Relaxed structures: Ta3Ti2V2C7

The amount of Ge in Ta3Ti2V2C7 was varied, by putting it in place of one C atom (next to 3 Ta and 3 Ti) in cells of 42 and 14 atoms. In each cell the atoms and the lattice relaxed.

Ta3Ti2V2C7 (R-3m), relaxed in r2SCAN+D3(BJ):
{"group": "R-3m", "cell": {"a": 3.067, "c": 52.209}, "sites": [["C", "3b", 0, 0, 0.5], ["C", "6c", 0, 0, 0.0693], ["C", "6c", 0, 0, 0.2164], ["C", "6c", 0, 0, 0.3579], ["Ta", "3a", 0, 0, 0], ["Ta", "6c", 0, 0, 0.1417], ["Ti", "6c", 0, 0, 0.4258], ["V", "6c", 0, 0, 0.2861]]}

Ta3Ti2V2C7 (R-3m), relaxed in HSEsol:
{"group": "R-3m", "cell": {"a": 3.045, "c": 51.807}, "sites": [["C", "3b", 0, 0, 0.5], ["C", "6c", 0, 0, 0.069], ["C", "6c", 0, 0, 0.2167], ["C", "6c", 0, 0, 0.3582], ["Ta", "3a", 0, 0, 0], ["Ta", "6c", 0, 0, 0.1416], ["Ti", "6c", 0, 0, 0.4257], ["V", "6c", 0, 0, 0.2862]]}

Ge substituting for C (next to 3 Ta and 3 Ti) in Ta3Ti2V2C7 (R-3m), 4.76% Ge, relaxed in r2SCAN:
42
Lattice="-4.6567 -2.6885 0.0003 4.6568 -2.6886 -0.0002 1.5513 0.8957 17.6513" pbc="T T T"
Ta -1.553 -2.684 0.035
Ta 1.556 -2.691 0.035
Ta -0.005 -0.003 0.037
C 0 -3.585 1.316
C -1.552 -0.896 1.313
C 1.552 -0.896 1.315
V -3.106 -1.793 2.507
V 0.002 -1.794 2.507
V 3.104 -1.79 2.507
C -1.552 -2.689 3.647
C 1.552 -2.689 3.647
C 0 0 3.651
Ti 0.001 -3.588 4.858
Ti -1.549 -0.894 4.853
Ti 1.55 -0.894 4.858
C -3.1 -1.79 6.145
C 0 -1.798 6.145
C 3.1 -1.789 6.145
Ta -1.553 -2.687 7.415
Ta 1.553 -2.69 7.414
Ta -0.002 -0.001 7.451
C 0 -3.61 8.73
C -1.532 -0.884 8.729
C 1.531 -0.884 8.73
Ta -0.001 -1.908 10.009
Ta -3.003 -1.734 10.01
Ta 3.004 -1.736 10.009
C -1.553 -2.689 11.442
C 1.551 -2.689 11.441
Ge -0.001 0 11.56
Ti -0.001 -3.402 12.876
Ti -1.712 -0.989 12.875
Ti 1.71 -0.989 12.875
C -3.149 -1.818 14.063
C 3.147 -1.818 14.063
C -0.001 -1.743 14.063
V -1.554 -2.688 15.25
V 1.552 -2.691 15.25
V 0 0 15.203
C -0.001 -3.577 16.409
C -1.56 -0.901 16.408
C 1.558 -0.901 16.408

Ge substituting for C (next to 3 Ta and 3 Ti) in Ta3Ti2V2C7 (R-3m), 4.76% Ge, relaxed in PBEsol:
42
Lattice="-4.6267 -2.6712 0.0004 4.627 -2.6717 -0.0002 1.5412 0.8898 17.5324" pbc="T T T"
Ta -1.543 -2.668 0.035
Ta 1.546 -2.674 0.035
Ta -0.004 -0.002 0.037
C 0 -3.562 1.316
C -1.543 -0.891 1.314
C 1.542 -0.891 1.316
V -3.084 -1.781 2.49
V 0 -1.781 2.49
V 3.084 -1.781 2.49
C -1.542 -2.671 3.618
C 1.543 -2.672 3.618
C -0.001 0 3.621
Ti 0.001 -3.564 4.823
Ti -1.54 -0.889 4.821
Ti 1.541 -0.889 4.823
C -3.081 -1.779 6.089
C 0 -1.785 6.09
C 3.081 -1.779 6.089
Ta -1.543 -2.67 7.362
Ta 1.543 -2.672 7.361
Ta -0.001 -0.001 7.386
C 0 -3.589 8.67
C -1.52 -0.877 8.67
C 1.519 -0.877 8.67
Ta -0.001 -1.894 9.943
Ta -2.986 -1.724 9.944
Ta 2.987 -1.725 9.943
C -1.543 -2.672 11.374
C 1.542 -2.672 11.374
Ge -0.001 0 11.503
Ti -0.001 -3.371 12.795
Ti -1.71 -0.987 12.794
Ti 1.707 -0.987 12.795
C -3.134 -1.809 13.972
C 3.132 -1.81 13.972
C -0.001 -1.726 13.972
V -1.545 -2.671 15.145
V 1.542 -2.674 15.145
V 0 0 15.109
C -0.001 -3.555 16.29
C -1.55 -0.895 16.29
C 1.548 -0.895 16.289

Ge substituting for C (next to 3 Ta and 3 Ti) in Ta3Ti2V2C7 (R-3m), 4.76% Ge, relaxed in r2SCAN+D3(BJ):
42
Lattice="-4.6388 -2.6782 0.0003 4.6388 -2.6783 -0.0002 1.5453 0.8922 17.5818" pbc="T T T"
Ta -1.547 -2.674 0.035
Ta 1.55 -2.681 0.034
Ta -0.004 -0.002 0.036
C 0 -3.571 1.313
C -1.546 -0.893 1.31
C 1.546 -0.893 1.312
V -3.094 -1.787 2.497
V 0.002 -1.787 2.497
V 3.093 -1.783 2.497
C -1.546 -2.678 3.632
C 1.546 -2.679 3.632
C 0 0 3.636
Ti 0.001 -3.574 4.838
Ti -1.543 -0.891 4.834
Ti 1.544 -0.891 4.838
C -3.089 -1.783 6.117
C 0 -1.791 6.117
C 3.088 -1.782 6.117
Ta -1.547 -2.677 7.385
Ta 1.547 -2.679 7.385
Ta -0.002 -0.001 7.419
C 0 -3.596 8.696
C -1.525 -0.881 8.696
C 1.525 -0.88 8.696
Ta -0.001 -1.899 9.972
Ta -2.993 -1.728 9.973
Ta 2.994 -1.73 9.972
C -1.547 -2.679 11.401
C 1.546 -2.679 11.401
Ge -0.001 0 11.52
Ti -0.001 -3.388 12.825
Ti -1.707 -0.985 12.825
Ti 1.704 -0.985 12.825
C -3.138 -1.812 14.008
C 3.136 -1.812 14.008
C -0.001 -1.735 14.008
V 0 0 15.144
V -1.548 -2.677 15.188
V 1.546 -2.681 15.188
C -0.001 -3.564 16.341
C -1.554 -0.897 16.341
C 1.552 -0.898 16.341

Ge substituting for C (next to 3 Ta and 3 Ti) in Ta3Ti2V2C7 (R-3m), 4.76% Ge, relaxed in HSE06:
42
Lattice="-4.6311 -2.6738 0.0004 4.6311 -2.6737 -0.0002 1.5426 0.8906 17.5611" pbc="T T T"
Ta -1.544 -2.669 0.034
Ta 1.547 -2.677 0.034
Ta -0.004 -0.002 0.038
C 0 -3.565 1.319
C -1.544 -0.891 1.317
C 1.544 -0.891 1.319
V -3.094 -1.786 2.49
V 0.006 -1.785 2.49
V 3.088 -1.776 2.489
C -1.544 -2.674 3.62
C 1.543 -2.674 3.62
C 0 0 3.626
Ti 0.001 -3.568 4.826
Ti -1.54 -0.889 4.818
Ti 1.541 -0.889 4.826
C -3.083 -1.78 6.098
C 0.001 -1.789 6.099
C 3.082 -1.779 6.099
Ta -1.545 -2.672 7.375
Ta 1.544 -2.676 7.375
Ta -0.003 -0.002 7.413
C 0 -3.588 8.685
C -1.525 -0.881 8.684
C 1.524 -0.88 8.685
Ta -0.001 -1.893 9.959
Ta -2.99 -1.726 9.96
Ta 2.991 -1.728 9.959
C -1.545 -2.674 11.399
C 1.543 -2.675 11.399
Ge -0.001 0 11.516
Ti -0.001 -3.381 12.819
Ti -1.706 -0.985 12.817
Ti 1.703 -0.985 12.819
C -3.135 -1.81 13.998
C 3.133 -1.81 13.998
C -0.001 -1.729 13.998
V 0.002 0.001 15.133
V -1.548 -2.67 15.176
V 1.545 -2.679 15.175
C -0.001 -3.558 16.314
C -1.552 -0.896 16.314
C 1.55 -0.896 16.314

Ge substituting for C (next to 3 Ta and 3 Ti) in Ta3Ti2V2C7 (R-3m), 14.3% Ge, relaxed in r2SCAN:
14
Lattice="1.5377 2.6634 0 -1.5377 2.6634 0 0 -1.7756 19.0893" pbc="T T T"
Ta 0 0 0.217
C 0 1.776 1.506
V 0 3.551 2.705
C 0 0 3.857
Ti 0 1.776 5.07
C 0 3.551 6.367
Ta 0 0 7.668
C 0 1.776 8.976
Ta 0 3.551 10.195
Ge 0 0 12.407
Ti 0 1.776 14.595
C 0 3.551 15.641
V 0 0 16.856
C 0 1.776 18.021

Ge substituting for C (next to 3 Ta and 3 Ti) in Ta3Ti2V2C7 (R-3m), 14.3% Ge, relaxed in PBEsol:
14
Lattice="1.5273 2.6454 0 -1.5273 2.6454 0 0 -1.7636 18.9932" pbc="T T T"
Ta 0 0 0.22
C 0 1.764 1.511
V 0 3.527 2.689
C 0 0 3.833
Ti 0 1.764 5.039
C 0 3.527 6.318
Ta 0 0 7.619
C 0 1.764 8.924
Ta 0 3.527 10.14
Ge 0 0 12.356
Ti 0 1.764 14.526
C 0 3.527 15.58
V 0 0 16.773
C 0 1.764 17.927

Ge substituting for C (next to 3 Ta and 3 Ti) in Ta3Ti2V2C7 (R-3m), 14.3% Ge, relaxed in r2SCAN+D3(BJ):
14
Lattice="1.5317 2.6529 0 -1.5317 2.6529 0 0 -1.7686 19.0027" pbc="T T T"
Ta 0 0 0.215
C 0 1.769 1.502
V 0 3.537 2.692
C 0 0 3.84
Ti 0 1.769 5.047
C 0 3.537 6.336
Ta 0 0 7.635
C 0 1.769 8.94
Ta 0 3.537 10.159
Ge 0 0 12.357
Ti 0 1.769 14.52
C 0 3.537 15.566
V 0 0 16.775
C 0 1.769 17.933

Ge substituting for C (next to 3 Ta and 3 Ti) in Ta3Ti2V2C7 (R-3m), 14.3% Ge, relaxed in HSE06:
14
Lattice="1.5293 2.6488 0 -1.5293 2.6488 0 0 -1.7659 19.0162" pbc="T T T"
Ta 0 0 0.221
C 0 1.766 1.512
V 0 3.532 2.689
C 0 0 3.834
Ti 0 1.766 5.038
C 0 3.532 6.323
Ta 0 0 7.631
C 0 1.766 8.928
Ta 0 3.532 10.151
Ge 0 0 12.375
Ti 0 1.766 14.559
C 0 3.532 15.598
V 0 0 16.797
C 0 1.766 17.95

Ge substituting for C (next to 3 Ta and 3 Ti) in Ta3Ti2V2C7 (R-3m), 14.3% Ge, relaxed in HSEsol:
14
Lattice="1.5204 2.6334 0 -1.5204 2.6334 0 0 -1.7556 18.8956" pbc="T T T"
Ta 0 0 0.219
C 0 1.756 1.505
V 0 3.511 2.672
C 0 0 3.809
Ti 0 1.756 5.006
C 0 3.511 6.282
Ta 0 0 7.586
C 0 1.756 8.877
Ta 0 3.511 10.094
Ge 0 0 12.302
Ti 0 1.756 14.457
C 0 3.511 15.498
V 0 0 16.685
C 0 1.756 17.83
